Relaxed structures: Mg4TiSiO8

In Mg4TiSiO8, one Si atom in 4 was replaced by Al or Bi. All runs used one cell of 56 atoms, in which the atoms and the lattice relaxed.

Mg4TiSiO8 (C2/m), relaxed in r2SCAN:
{"group": "C2/m", "cell": {"a": 10.168, "b": 5.854, "c": 5.826, "beta": 124.87}, "sites": [["Mg", "4f", 0.25, 0.25, 0.5], ["Mg", "4i", 0.1378, 0, 0.891], ["O", "4i", 0.2112, 0.5, 0.2193], ["O", "4i", 0.2271, 0.5, 0.7093], ["O", "8j", 0.0007, 0.2815, 0.2358], ["Si", "2b", 0, 0.5, 0], ["Ti", "2d", 0, 0.5, 0.5]]}

Mg4TiSiO8 (C2/m), relaxed in PBEsol:
{"group": "C2/m", "cell": {"a": 10.183, "b": 5.858, "c": 5.828, "beta": 124.75}, "sites": [["Mg", "4f", 0.25, 0.25, 0.5], ["Mg", "4i", 0.138, 0, 0.8913], ["O", "4i", 0.2111, 0.5, 0.2192], ["O", "4i", 0.2263, 0.5, 0.7088], ["O", "8j", 0.0006, 0.2815, 0.2362], ["Si", "2b", 0, 0.5, 0], ["Ti", "2d", 0, 0.5, 0.5]]}

Mg4TiSiO8 (C2/m), relaxed in r2SCAN+D3(BJ)-ATM:
{"group": "C2/m", "cell": {"a": 10.146, "b": 5.837, "c": 5.812, "beta": 124.89}, "sites": [["Mg", "4f", 0.25, 0.25, 0.5], ["Mg", "4i", 0.1375, 0, 0.8904], ["O", "4i", 0.2115, 0.5, 0.2195], ["O", "4i", 0.2273, 0.5, 0.7098], ["O", "8j", 0.0008, 0.2812, 0.2358], ["Si", "2b", 0, 0.5, 0], ["Ti", "2d", 0, 0.5, 0.5]]}

Al substituting for Si in Mg4TiSiO8 (C2/m), 1 in 4, spin-polarized, relaxed in r2SCAN:
{"group": "C2/m", "cell": {"a": 11.692, "b": 11.682, "c": 10.224, "beta": 124.86}, "sites": [["Al", "2d", 0, 0.5, 0.5], ["Mg", "4i", 0.0547, 0.5, 0.8638], ["Mg", "4i", 0.0558, 0, 0.8644], ["Mg", "8j", 0.0561, 0.2473, 0.363], ["Mg", "8j", 0.2489, 0.1244, 0.2493], ["Mg", "8j", 0.25, 0.1253, 0.7489], ["O", "4i", 0.1103, 0, 0.7137], ["O", "4i", 0.1166, 0.5, 0.7227], ["O", "4i", 0.1428, 0, 0.2725], ["O", "4i", 0.1454, 0.5, 0.2725], ["O", "8j", 0.1085, 0.25, 0.2097], ["O", "8j", 0.1153, 0.1077, 0.5017], ["O", "8j", 0.1176, 0.1414, 0.0008], ["O", "8j", 0.1182, 0.3589, 0.002], ["O", "8j", 0.1284, 0.3853, 0.5028], ["O", "8j", 0.1447, 0.2499, 0.7735], ["Si", "2c", 0, 0, 0.5], ["Si", "4g", 0, 0.2503, 0], ["Ti", "4e", 0.25, 0.25, 0], ["Ti", "4i", 0.2466, 0.5, 0.4996]]}

Al substituting for Si in Mg4TiSiO8 (C2/m), 1 in 4, spin-polarized, relaxed in PBEsol:
{"group": "C2/m", "cell": {"a": 11.693, "b": 11.698, "c": 10.236, "beta": 124.74}, "sites": [["Al", "2d", 0, 0.5, 0.5], ["Mg", "4i", 0.0547, 0.5, 0.8634], ["Mg", "4i", 0.0558, 0, 0.8642], ["Mg", "8j", 0.056, 0.2471, 0.3628], ["Mg", "8j", 0.2494, 0.1244, 0.2494], ["Mg", "8j", 0.2496, 0.1252, 0.7487], ["O", "4i", 0.1103, 0, 0.7136], ["O", "4i", 0.1165, 0.5, 0.7221], ["O", "4i", 0.1431, 0, 0.2733], ["O", "4i", 0.1455, 0.5, 0.2731], ["O", "8j", 0.1086, 0.25, 0.2096], ["O", "8j", 0.1157, 0.1077, 0.5017], ["O", "8j", 0.1178, 0.1415, 0.0007], ["O", "8j", 0.1183, 0.3588, 0.0018], ["O", "8j", 0.1289, 0.3851, 0.5025], ["O", "8j", 0.1449, 0.2499, 0.7744], ["Si", "2c", 0, 0, 0.5], ["Si", "4g", 0, 0.2503, 0], ["Ti", "4e", 0.25, 0.25, 0], ["Ti", "4i", 0.2463, 0.5, 0.4995]]}

Al substituting for Si in Mg4TiSiO8 (C2/m), 1 in 4, spin-polarized, relaxed in r2SCAN+D3(BJ)-ATM:
{"group": "C2/m", "cell": {"a": 11.665, "b": 11.648, "c": 10.201, "beta": 124.87}, "sites": [["Al", "2d", 0, 0.5, 0.5], ["Mg", "4i", 0.0549, 0.5, 0.8642], ["Mg", "4i", 0.056, 0, 0.8648], ["Mg", "8j", 0.0564, 0.2474, 0.3632], ["Mg", "8j", 0.2488, 0.1244, 0.2493], ["Mg", "8j", 0.2499, 0.3747, 0.2511], ["O", "4i", 0.1103, 0, 0.714], ["O", "4i", 0.1167, 0.5, 0.723], ["O", "4i", 0.1426, 0, 0.2723], ["O", "4i", 0.1452, 0.5, 0.2723], ["O", "8j", 0.1086, 0.25, 0.2099], ["O", "8j", 0.1153, 0.1079, 0.5018], ["O", "8j", 0.1177, 0.1413, 0.001], ["O", "8j", 0.1183, 0.3591, 0.0022], ["O", "8j", 0.1283, 0.3852, 0.5029], ["O", "8j", 0.1445, 0.25, 0.7732], ["Si", "2c", 0, 0, 0.5], ["Si", "4g", 0, 0.2503, 0], ["Ti", "4e", 0.25, 0.25, 0], ["Ti", "4i", 0.2467, 0.5, 0.4996]]}

Bi substituting for Si in Mg4TiSiO8 (C2/m), 1 in 4, spin-polarized, relaxed in r2SCAN:
{"group": "C2/m", "cell": {"a": 11.858, "b": 11.821, "c": 10.266, "beta": 125.16}, "sites": [["Bi", "2d", 0, 0.5, 0.5], ["Mg", "4i", 0.0533, 0.5, 0.8716], ["Mg", "4i", 0.0607, 0, 0.8668], ["Mg", "8j", 0.0557, 0.2435, 0.3578], ["Mg", "8j", 0.2374, 0.1269, 0.2401], ["Mg", "8j", 0.2487, 0.1252, 0.7484], ["O", "4i", 0.1129, 0, 0.7146], ["O", "4i", 0.1385, 0, 0.2681], ["O", "4i", 0.1414, 0.5, 0.7575], ["O", "4i", 0.1463, 0.5, 0.2768], ["O", "8j", 0.1081, 0.2524, 0.2078], ["O", "8j", 0.1114, 0.1063, 0.4991], ["O", "8j", 0.1153, 0.1442, 0.9966], ["O", "8j", 0.1186, 0.359, 0.0032], ["O", "8j", 0.1453, 0.252, 0.7725], ["O", "8j", 0.1486, 0.3751, 0.5085], ["Si", "2c", 0, 0, 0.5], ["Si", "4g", 0, 0.2535, 0], ["Ti", "4e", 0.25, 0.25, 0], ["Ti", "4i", 0.2379, 0, 0.4949]]}

Bi substituting for Si in Mg4TiSiO8 (C2/m), 1 in 4, spin-polarized, relaxed in PBEsol:
{"group": "C2/m", "cell": {"a": 11.86, "b": 11.83, "c": 10.277, "beta": 125.06}, "sites": [["Bi", "2d", 0, 0.5, 0.5], ["Mg", "4i", 0.0531, 0.5, 0.8713], ["Mg", "4i", 0.0605, 0, 0.8666], ["Mg", "8j", 0.0553, 0.2434, 0.3576], ["Mg", "8j", 0.2376, 0.1268, 0.2401], ["Mg", "8j", 0.2488, 0.1252, 0.7483], ["O", "4i", 0.113, 0, 0.7145], ["O", "4i", 0.1389, 0, 0.2688], ["O", "4i", 0.1414, 0.5, 0.7573], ["O", "4i", 0.1465, 0.5, 0.2778], ["O", "8j", 0.1082, 0.2525, 0.208], ["O", "8j", 0.1116, 0.1064, 0.499], ["O", "8j", 0.1153, 0.1443, 0.9963], ["O", "8j", 0.1189, 0.3589, 0.0031], ["O", "8j", 0.1456, 0.252, 0.7732], ["O", "8j", 0.1487, 0.3752, 0.5085], ["Si", "2c", 0, 0, 0.5], ["Si", "4g", 0, 0.2534, 0], ["Ti", "4e", 0.25, 0.25, 0], ["Ti", "4i", 0.238, 0, 0.4949]]}

Bi substituting for Si in Mg4TiSiO8 (C2/m), 1 in 4, spin-polarized, relaxed in r2SCAN+D3(BJ)-ATM:
{"group": "C2/m", "cell": {"a": 11.831, "b": 11.786, "c": 10.241, "beta": 125.17}, "sites": [["Bi", "2d", 0, 0.5, 0.5], ["Mg", "4i", 0.0534, 0.5, 0.8717], ["Mg", "4i", 0.0611, 0, 0.8672], ["Mg", "8j", 0.0559, 0.2434, 0.358], ["Mg", "8j", 0.2374, 0.1269, 0.2401], ["Mg", "8j", 0.2487, 0.1252, 0.7484], ["O", "4i", 0.113, 0, 0.7149], ["O", "4i", 0.1382, 0, 0.2677], ["O", "4i", 0.1416, 0.5, 0.7579], ["O", "4i", 0.1461, 0.5, 0.2766], ["O", "8j", 0.1082, 0.2525, 0.2081], ["O", "8j", 0.1114, 0.1065, 0.4992], ["O", "8j", 0.1152, 0.1441, 0.9966], ["O", "8j", 0.1187, 0.3591, 0.0033], ["O", "8j", 0.1451, 0.2521, 0.7721], ["O", "8j", 0.1487, 0.3749, 0.5087], ["Si", "2c", 0, 0, 0.5], ["Si", "4g", 0, 0.2535, 0], ["Ti", "4e", 0.25, 0.25, 0], ["Ti", "4i", 0.2378, 0, 0.4949]]}
